Crystal record: V6BiSb (P-6m2)

V6BiSb was built from Ti6BiSb (P-6m2; itself made from Ti3Bi by substitution) by replacing Ti by Sc, then replacing Sc by V.

The geometry is from PBE (Quantum ESPRESSO, 45 Ry cutoff) under symmetry constraints. Single-point runs followed with rSCAN (VASP). Values from the machine-learned potential PET-OMat-S follow a separate relaxation.

Computing times, on virtual CPUs of a shared server
Method | k-points | One run
PBE (Quantum ESPRESSO) | 7×7×7 | 1.9 min on 4 CPUs
rSCAN (VASP) | 7×7×7 | not given
PET-OMat-S | n/a | under 1 s on 1 CPU
One run is the wall time to compute the 8-atom cell from scratch, at fixed geometry with those k-points, plus any analysis of its bands, orbitals and charges, which differs between methods.

A machine-learned potential finds that this structure, once disturbed, distorts and gains at least 6 meV per atom. The density of states is a broadened average over interpolated bands, and can be 20% or more from the value at the Fermi level itself.

Method | Formation energy (eV/atom) | Volume per atom (Å³) | Bulk modulus (GPa) | Density of states at E_F (states/eV per atom)
PBE | 0.051 | 15.95 | n/a | 0.88
PET-OMat-S | 0.046 | 16.06 | 117 | n/a
rSCAN | n/a | n/a | n/a | 0.79

It has no band gap in PBE, and the states at the Fermi level are mainly V d.

At 0 K, PET-OMat-S finds no imaginary vibration in a supercell of 64 atoms. In PBE it is unstable against its elements.

Hexagonal, P-6m2 (No. 187), with a = 5.659 Å, c = 4.602 Å
V 3k (0.2959, 0.1480, 1/2), 3j (0.1453, 0.2906, 0)
Sb 1e (2/3, 1/3, 0)
Bi 1d (1/3, 2/3, 1/2)